Relaxed structures: Ir8Rh

The outermost plane of Ir on both faces of a (100) film of Ir8Rh was replaced by Co, Ni or Au. The film has 18 atoms in its cell. They relaxed, at the in-plane lattice that an earlier step gave it.

A (100) film of Ir8Rh, about 8 Å thick ({110} on the underlying cubic axes), relaxed in PBEsol (our DFT code):
18
Lattice="8.1112 0 0 0 3.826 0 0 0 19.7722" pbc="T T F"
Ir 0 0 6.634
Ir 2.705 0 6.652
Ir 5.406 0 6.652
Ir 1.355 1.913 7.821
Ir 6.756 1.913 7.821
Rh 4.056 1.913 7.874
Ir 0 0 9.207
Ir 2.699 0 9.231
Ir 5.412 0 9.231
Ir 1.356 1.913 10.542
Ir 6.755 1.913 10.542
Ir 4.056 1.913 10.566
Rh 0 0 11.898
Ir 2.7 0 11.951
Ir 5.411 0 11.951
Ir 1.35 1.913 13.12
Ir 4.056 1.913 13.138
Ir 6.761 1.913 13.12

A (100) film of Ir8Rh, about 8 Å thick ({110} on the underlying cubic axes), relaxed in r2SCAN (VASP):
18
Lattice="8.1112 0 0 0 3.826 0 0 0 19.7722" pbc="T T F"
Ir 0 0 6.599
Ir 2.705 0 6.618
Ir 5.406 0 6.618
Ir 1.357 1.913 7.804
Ir 6.754 1.913 7.804
Rh 4.056 1.913 7.859
Ir 0 0 9.189
Ir 2.7 0 9.215
Ir 5.412 0 9.215
Ir 1.356 1.913 10.557
Ir 4.056 1.913 10.583
Ir 6.755 1.913 10.557
Rh 0 0 11.913
Ir 2.699 0 11.969
Ir 5.412 0 11.969
Ir 1.35 1.913 13.154
Ir 4.056 1.913 13.173
Ir 6.761 1.913 13.154

A (100) film of Ir8Rh, about 8 Å thick ({110} on the underlying cubic axes), with Co for the outermost Ir, spin-polarized, relaxed in PBEsol (our DFT code):
18
Lattice="8.1112 0 0 0 3.826 0 0 0 19.5046" pbc="T T F"
Co 0 0 6.638
Co 2.664 0 6.656
Co 5.448 0 6.656
Ir 1.338 1.913 7.665
Rh 4.056 1.913 7.657
Ir 6.773 1.913 7.665
Ir 0 0 9.101
Ir 2.703 0 9.099
Ir 5.408 0 9.099
Ir 1.352 1.913 10.405
Ir 4.056 1.913 10.404
Ir 6.759 1.913 10.405
Rh 0 0 11.848
Ir 2.718 0 11.84
Ir 5.393 0 11.84
Co 1.392 1.913 12.849
Co 6.719 1.913 12.849
Co 4.056 1.913 12.866

A (100) film of Ir8Rh, about 8 Å thick ({110} on the underlying cubic axes), with Co for the outermost Ir, spin-polarized, relaxed in r2SCAN (VASP):
18
Lattice="8.1112 0 0 0 3.826 0 0 0 19.5046" pbc="T T F"
Co 0 0 6.587
Co 2.688 0 6.61
Co 5.423 0 6.61
Ir 1.345 1.913 7.64
Rh 4.056 1.913 7.626
Ir 6.767 1.913 7.64
Ir 0 0 9.085
Ir 2.703 0 9.093
Ir 5.408 0 9.093
Ir 1.353 1.913 10.411
Ir 4.056 1.913 10.42
Ir 6.758 1.913 10.411
Rh 0 0 11.878
Ir 2.711 0 11.864
Ir 5.4 0 11.864
Co 1.368 1.913 12.895
Co 4.056 1.913 12.918
Co 6.743 1.913 12.895

A (100) film of Ir8Rh, about 8 Å thick ({110} on the underlying cubic axes), with Ni for the outermost Ir, spin-polarized, relaxed in PBEsol (our DFT code):
18
Lattice="8.1112 0 0 0 3.826 0 0 0 19.5046" pbc="T T F"
Ni 0 0 6.653
Ni 2.631 0 6.663
Ni 5.48 0 6.663
Ir 1.344 1.913 7.726
Rh 4.056 1.913 7.731
Ir 6.767 1.913 7.726
Ir 0 0 9.093
Ir 2.7 0 9.096
Ir 5.411 0 9.096
Ir 1.355 1.913 10.409
Ir 4.056 1.913 10.411
Ir 6.756 1.913 10.409
Rh 0 0 11.774
Ir 2.712 0 11.779
Ir 5.399 0 11.779
Ni 1.425 1.913 12.842
Ni 6.687 1.913 12.842
Ni 4.056 1.913 12.852

A (100) film of Ir8Rh, about 8 Å thick ({110} on the underlying cubic axes), with Ni for the outermost Ir, spin-polarized, relaxed in r2SCAN (VASP) (doubtful):
18
Lattice="8.1112 0 0 0 3.826 0 0 0 19.5046" pbc="T T F"
Ni 0 0 6.591
Ni 2.65 0 6.608
Ni 5.461 0 6.608
Ir 1.339 1.913 7.686
Rh 4.056 1.913 7.674
Ir 6.772 1.913 7.686
Ir 0 0 9.07
Ir 2.702 0 9.076
Ir 5.409 0 9.076
Ir 1.353 1.913 10.429
Ir 4.056 1.913 10.435
Ir 6.758 1.913 10.429
Rh 0 0 11.83
Ir 2.716 0 11.818
Ir 5.395 0 11.818
Ni 1.406 1.913 12.897
Ni 4.056 1.913 12.914
Ni 6.705 1.913 12.897

A (100) film of Ir8Rh, about 8 Å thick ({110} on the underlying cubic axes), with Au for the outermost Ir, relaxed in PBEsol (our DFT code):
18
Lattice="8.1112 0 0 0 3.826 0 0 0 19.5046" pbc="T T F"
Au 0 0 6.229
Au 2.703 0 6.261
Au 5.409 0 6.261
Ir 1.344 1.913 7.763
Rh 4.056 1.913 7.753
Ir 6.767 1.913 7.763
Ir 0 0 9.072
Ir 2.701 0 9.094
Ir 5.41 0 9.094
Ir 1.354 1.913 10.411
Ir 4.056 1.913 10.432
Ir 6.757 1.913 10.411
Ir 2.712 0 11.741
Ir 5.399 0 11.741
Rh 0 0 11.752
Au 1.353 1.913 13.244
Au 6.758 1.913 13.244
Au 4.056 1.913 13.276

A (100) film of Ir8Rh, about 8 Å thick ({110} on the underlying cubic axes), with Au for the outermost Ir, relaxed in r2SCAN (VASP):
18
Lattice="8.1112 0 0 0 3.826 0 0 0 19.5046" pbc="T T F"
Au 0 0 6.149
Au 2.703 0 6.179
Au 5.409 0 6.179
Ir 1.346 1.913 7.738
Rh 4.056 1.913 7.726
Ir 6.765 1.913 7.738
Ir 0 0 9.051
Ir 2.702 0 9.079
Ir 5.409 0 9.079
Ir 1.353 1.913 10.426
Ir 6.758 1.913 10.426
Ir 4.056 1.913 10.453
Rh 0 0 11.779
Ir 2.709 0 11.766
Ir 5.402 0 11.766
Au 1.353 1.913 13.325
Au 6.758 1.913 13.325
Au 4.056 1.913 13.356
